Relaxed structures from a DFT study of interstitial Ni in Si2ON2 (Cmc21)

They can include metastable forms and reference structures, such as a clean host or a free molecule. Learned potentials proposed many of the starting structures, and made any amorphous part.

A periodic cell (N32NiO16Si32), relaxed in HSE06:
81
Lattice="8.8846 -5.5009 0 -8.8846 -5.5009 0 0 -5.5009 -9.712" pbc="T T T"
Si 2.871 -12.927 -9.7
Si -7.333 -10.171 -9.693
Si -1.541 -10.171 -9.693
Si 1.596 -10.169 -9.701
Si 7.299 -10.169 -9.701
Si -2.86 -7.427 -9.7
O 4.448 -12.612 -9.466
O -4.437 -12.197 -9.456
Ni 4.448 -9.359 -9.457
O -0.022 -15.318 -9.441
O 0.033 -9.816 -9.442
N -6.978 -11.698 -8.958
N -1.896 -11.698 -8.959
N -2.589 -14.439 -8.946
N 2.485 -14.431 -8.943
N 1.957 -11.677 -8.944
N 6.937 -11.677 -8.944
N -2.475 -8.93 -8.943
N 2.599 -8.938 -8.946
Si -1.555 -11.821 -7.281
Si 1.583 -11.82 -7.271
Si -6.011 -9.074 -7.274
Si -2.864 -9.074 -7.274
Si -1.572 -6.319 -7.271
Si 1.565 -6.32 -7.28
Si 2.916 -9.071 -7.223
Si 5.979 -9.071 -7.223
O 0.014 -12.137 -7.019
O -4.438 -9.387 -7.038
O -0.004 -6.637 -7.02
O 4.447 -9.374 -6.744
N -2.479 -13.058 -6.521
N 2.5 -13.065 -6.517
N -6.932 -10.317 -6.518
N -1.943 -10.317 -6.518
N 1.955 -10.311 -6.521
N 6.941 -10.311 -6.521
N -2.49 -7.564 -6.518
N 2.489 -7.557 -6.521
Si -1.557 -10.166 -4.847
Si 1.589 -10.164 -4.845
Si -6.013 -7.42 -4.845
Si -2.861 -7.42 -4.845
Si 2.877 -7.407 -4.846
Si 6.019 -7.407 -4.847
Si -1.578 -4.663 -4.845
Si 1.567 -4.665 -4.848
O 0.017 -9.861 -4.613
O -4.437 -7.14 -4.601
O 4.448 -7.079 -4.614
O -0.006 -4.361 -4.613
N -1.943 -11.67 -4.088
N 1.978 -11.663 -4.084
N -6.427 -8.911 -4.084
N -2.447 -8.911 -4.084
N 2.496 -8.913 -4.086
N 6.399 -8.913 -4.085
N -1.968 -6.162 -4.085
N 1.954 -6.169 -4.088
Si -2.861 -9.073 -2.421
Si 2.871 -9.068 -2.414
Si -7.293 -6.319 -2.416
Si -1.581 -6.319 -2.417
Si 1.566 -6.323 -2.421
Si 7.329 -6.323 -2.421
Si -2.861 -3.568 -2.413
Si 2.872 -3.572 -2.421
O -4.437 -9.461 -2.294
O 0.018 -12.147 -2.185
O 4.447 -9.377 -2.175
O -0.008 -6.646 -2.186
N -1.933 -10.314 -1.662
N 1.946 -10.31 -1.653
N -6.349 -7.554 -1.664
N -2.525 -7.554 -1.665
N 2.486 -7.563 -1.657
N 6.409 -7.563 -1.657
N -1.936 -4.809 -1.653
N 1.944 -4.813 -1.662
Si -2.949 -7.362 -0.002
Si 2.959 -1.861 -0.001

A periodic cell (N32NiO16Si32, charge -4), relaxed in HSE06:
81
Lattice="8.8846 -5.5009 0 -8.8846 -5.5009 0 0 -5.5009 -9.712" pbc="T T T"
Si 2.894 -12.893 -9.695
Si 1.579 -10.119 -9.683
Si -2.824 -7.501 -9.7
Si 1.299 -15.557 -9.592
Si -1.574 -10.314 -9.594
Si 7.45 -10.148 -9.596
O 4.482 -12.617 -9.508
O -4.439 -12.502 -9.501
O -0.002 -9.869 -9.443
N 2.476 -14.363 -8.954
N -1.766 -11.914 -8.994
N -7.015 -11.655 -9.038
N 6.166 -9.038 -8.999
N 2.499 -8.861 -8.959
N -1.887 -6.278 -8.971
N 2.025 -11.604 -8.924
N -2.529 -9.029 -8.933
Ni -0.096 -15.117 -7.774
Si -0.964 -12.889 -7.625
Si 1.219 -6.05 -7.44
Si 5.973 -9.118 -7.281
Si -6.052 -8.995 -7.285
Si 2.834 -8.898 -7.258
Si -1.544 -6.358 -7.292
Si 1.653 -11.699 -7.238
Si -2.887 -9.117 -7.222
O -4.505 -9.349 -7.062
O 4.391 -9.301 -6.982
O 0.088 -11.842 -6.906
O -0.067 -6.927 -6.835
N 2.44 -7.397 -6.57
N -2.387 -13.168 -6.533
N 2.546 -12.968 -6.499
N 6.856 -10.385 -6.491
N -2.037 -10.269 -6.472
N -6.968 -10.206 -6.481
N 2.001 -10.197 -6.493
N -2.604 -7.526 -6.536
Si -1.598 -10.195 -4.915
Si 6.073 -7.412 -4.911
Si 2.871 -7.345 -4.926
Si 1.556 -10.085 -4.836
Si -2.88 -7.47 -4.847
Si -6.025 -7.357 -4.82
Si -1.623 -4.71 -4.836
Si 1.555 -4.63 -4.835
O 4.474 -7.109 -4.695
O -0.015 -9.839 -4.574
O -0.038 -4.411 -4.597
O -4.45 -7.129 -4.529
N -1.935 -11.7 -4.078
N 1.977 -11.591 -4.078
N -2.49 -8.951 -4.053
N 6.406 -8.94 -4.08
N -6.488 -8.848 -4.075
N 2.474 -8.832 -4.085
N -1.985 -6.206 -4.062
N 2.007 -6.105 -4.069
Si -2.899 -9.154 -2.402
Si 2.871 -9.04 -2.405
Si -1.601 -6.381 -2.391
Si 1.577 -6.293 -2.418
Si 7.289 -6.312 -2.397
Si -7.292 -6.215 -2.387
Si -2.827 -3.608 -2.405
Si 2.816 -3.521 -2.421
O 0.012 -12.063 -2.201
O -4.513 -9.375 -2.239
O 4.464 -9.322 -2.217
O 0.002 -6.637 -2.227
N -2.525 -7.633 -1.675
N -6.41 -7.527 -1.674
N 2.509 -7.509 -1.655
N 1.907 -4.773 -1.655
N -2.165 -10.44 -1.587
N 2.07 -10.292 -1.614
N 6.486 -7.648 -1.646
N -1.981 -4.892 -1.603
O -0.077 -9.587 -0.701
Si -2.892 -7.484 0
Si 2.864 -1.837 -0.007

A periodic cell (N32NiO16Si32, charge +1, net moment 1 μB), relaxed in HSE06:
81
Lattice="8.8846 -5.5009 0 -8.8846 -5.5009 0 0 -5.5009 -9.712" pbc="T T T"
Ni 4.445 -9.737 -9.634
O 0.002 -15.326 -9.456
O 4.445 -12.565 -9.482
O -4.44 -12.519 -9.47
O 0.003 -9.825 -9.457
N -2.568 -14.474 -9
N 2.508 -14.441 -8.958
N -6.96 -11.694 -8.96
N -1.919 -11.694 -8.96
N 1.942 -11.693 -8.959
N 6.948 -11.693 -8.958
N 2.573 -8.972 -8.999
N -2.503 -8.94 -8.958
Si -1.568 -11.83 -7.28
Si 1.568 -11.845 -7.281
Si -6.008 -9.084 -7.282
Si -2.872 -9.084 -7.283
Si 2.856 -9.091 -7.269
Si 6.033 -9.091 -7.269
Si -1.564 -6.344 -7.281
Si 1.572 -6.329 -7.28
O 4.444 -9.445 -7.121
O -0.001 -12.161 -7.035
O -4.44 -9.401 -7.038
O 0.006 -6.659 -7.035
N -2.495 -13.084 -6.54
N 2.496 -13.078 -6.526
N -6.926 -10.329 -6.528
N -1.954 -10.329 -6.528
N 1.938 -10.328 -6.533
N 6.952 -10.327 -6.533
N -2.491 -7.578 -6.526
N 2.499 -7.583 -6.54
Si -1.584 -10.181 -4.856
Si 1.557 -10.179 -4.855
Si -6.007 -7.422 -4.856
Si -2.873 -7.422 -4.856
Si 2.871 -7.436 -4.859
Si 6.019 -7.436 -4.859
Si -1.552 -4.678 -4.855
Si 1.589 -4.68 -4.856
O -0.014 -9.852 -4.614
O -4.439 -7.085 -4.613
O 4.445 -7.125 -4.634
O 0.019 -4.351 -4.615
N -1.952 -11.692 -4.105
N 1.941 -11.689 -4.105
N -6.352 -8.945 -4.098
N -2.527 -8.945 -4.098
N 2.488 -8.941 -4.105
N 6.402 -8.941 -4.105
N -1.935 -6.188 -4.105
N 1.957 -6.191 -4.105
Si -2.852 -9.085 -2.425
Si 2.873 -9.091 -2.434
Si 1.571 -6.35 -2.44
Si 7.318 -6.351 -2.44
Si -7.316 -6.332 -2.436
Si -1.564 -6.332 -2.436
Si -2.869 -3.59 -2.434
Si 2.856 -3.585 -2.425
O 0.002 -12.169 -2.186
O 4.444 -9.413 -2.198
O 0.002 -6.667 -2.186
O 4.445 -3.936 -2.057
N -1.931 -10.334 -1.682
N 1.946 -10.33 -1.672
N -6.383 -7.574 -1.677
N -2.496 -7.574 -1.677
N 2.499 -7.581 -1.676
N 6.39 -7.582 -1.676
N -1.942 -4.829 -1.672
N 1.936 -4.833 -1.682
Si -2.872 -7.389 -0.015
Si 2.871 -7.435 -0.007
Si -7.311 -4.67 -0.002
Si -1.569 -4.671 -0.002
Si 1.55 -4.698 -0.015
Si 7.34 -4.699 -0.015
Si -2.866 -1.934 -0.006
Si 2.878 -1.888 -0.015

A periodic cell (N32NiO16Si32), relaxed in DD-RSH-CAM:
81
Lattice="8.8846 -5.5009 0 -8.8846 -5.5009 0 0 -5.5009 -9.712" pbc="T T T"
Si 2.868 -12.935 -9.698
Si -7.338 -10.174 -9.694
Si -1.539 -10.176 -9.692
Si 1.612 -10.177 -9.706
Si 7.279 -10.179 -9.702
Si -2.857 -7.437 -9.698
O -0.035 -15.378 -9.481
O 4.448 -12.693 -9.495
O -4.435 -12.265 -9.542
O 0.042 -9.881 -9.484
Ni 4.425 -9.381 -9.322
N -2.594 -14.441 -8.939
N 2.443 -14.421 -8.932
N -6.949 -11.684 -8.944
N -1.923 -11.687 -8.943
N 1.989 -11.67 -8.932
N 6.906 -11.673 -8.931
N -2.436 -8.923 -8.929
N 2.585 -8.934 -8.94
Si -1.559 -11.812 -7.274
Si 1.586 -11.809 -7.269
Si -6.018 -9.063 -7.275
Si -2.86 -9.066 -7.272
Si -1.572 -6.313 -7.268
Si 1.572 -6.313 -7.275
Si 2.918 -9.062 -7.218
Si 5.986 -9.064 -7.212
O 0.014 -12.072 -7.055
O -4.439 -9.32 -7.081
O 0 -6.584 -7.057
O 4.452 -9.322 -6.74
N -2.444 -13.065 -6.503
N 2.468 -13.069 -6.507
N -6.902 -10.321 -6.509
N -1.979 -10.325 -6.505
N 1.979 -10.313 -6.511
N 6.926 -10.315 -6.51
N -2.458 -7.571 -6.507
N 2.468 -7.56 -6.506
Si -1.569 -10.174 -4.846
Si 1.583 -10.174 -4.844
Si -6.015 -7.423 -4.846
Si -2.859 -7.425 -4.845
Si 2.878 -7.418 -4.84
Si 6.025 -7.421 -4.838
Si -1.57 -4.675 -4.841
Si 1.58 -4.673 -4.847
O 0.007 -9.919 -4.647
O -4.437 -7.176 -4.644
O 4.452 -7.151 -4.629
O 0.004 -4.422 -4.638
N -1.975 -11.664 -4.075
N 1.996 -11.66 -4.075
N -6.441 -8.907 -4.08
N -2.433 -8.908 -4.077
N 2.458 -8.911 -4.077
N 6.439 -8.914 -4.073
N -1.987 -6.162 -4.075
N 1.991 -6.161 -4.077
Si -2.86 -9.06 -2.423
Si 2.868 -9.063 -2.415
Si -7.301 -6.309 -2.416
Si -1.573 -6.313 -2.416
Si 1.582 -6.314 -2.418
Si 7.315 -6.315 -2.415
Si -2.858 -3.566 -2.412
Si 2.87 -3.556 -2.424
O -4.437 -9.351 -2.303
O 0.007 -12.074 -2.214
O 4.447 -9.324 -2.22
O 0.004 -6.577 -2.219
N -1.983 -10.322 -1.653
N -6.404 -7.563 -1.651
N 1.987 -4.817 -1.658
N 1.971 -10.315 -1.643
N -2.467 -7.568 -1.647
N 2.463 -7.572 -1.647
N 6.436 -7.576 -1.646
N -1.964 -4.82 -1.64
Si -2.928 -7.366 -0.002
Si 2.94 -1.864 -0.005
